Trigonal Zn3S2Te from first principles

The starting structure is that of ZnS (F-43m), with 1/3 of the S replaced by Te in one ordered arrangement.

The geometry is from LDA (VASP, 450 eV cutoff) under symmetry constraints. Single-point runs followed with the hybrid HSEsol (VASP) and GLLB-SC (GPAW). Values from the machine-learned potential PET-OMAD-S follow a separate relaxation.

Computing times, on virtual CPUs of a shared server
Method | k-points | One run
LDA (VASP) | 8×8×3 | not given
GLLB-SC (GPAW) | 8×8×3 | 2.4 min on 2 CPUs
HSEsol (VASP) | 4×4×2 | not given
PET-OMAD-S | n/a | under 1 s on 1 CPU
One run is the wall time to compute the 6-atom cell from scratch, at fixed geometry with those k-points, plus any analysis of its bands, orbitals and charges, which differs between methods.

Spin-orbit coupling is left out of the properties listed below, though the crystal holds Te. The formation energy's elemental references include the S8 molecule.

The crystal is trigonal (P3m1). Its primitive cell in POSCAR format:
Zn3S2Te
1.0
-1.9592 -3.3935 0
3.9185 0 0
0 0 9.621
S Zn Te
2 3 1
Direct
0.6667 0.3333 0.5963
0.3333 0.6667 0.9059
0 0 0.9764
0.6667 0.3333 0.3595
0.3333 0.6667 0.6661
0 0 0.2458

Property | Method and value
Band gap (eV) | LDA gives 0.23, HSEsol gives 1.26, GLLB-SC gives 1.00
Formation energy (eV/atom) | LDA gives −0.655, PET-OMAD-S gives −0.621
Volume per atom (Å³) | LDA gives 21.32, PET-OMAD-S gives 22.00
Bulk modulus (GPa) | LDA gives 71, PET-OMAD-S gives 63
Harmonic-mean electron mass (m_e) | GLLB-SC gives 0.178
Harmonic-mean hole mass (m_e) | GLLB-SC gives 0.29
Shear modulus (GPa) | LDA gives 32, PET-OMAD-S gives 28
Highest TO phonon at Γ (cm⁻¹) | LDA gives 339, PET-OMAD-S gives 330

The LDA gap is so narrow that the bands may be crossed or inverted. The force field Stillinger-Weber disagrees on the bulk modulus, giving 106 GPa.

At 0 K, LDA finds no imaginary vibration at the zone centre.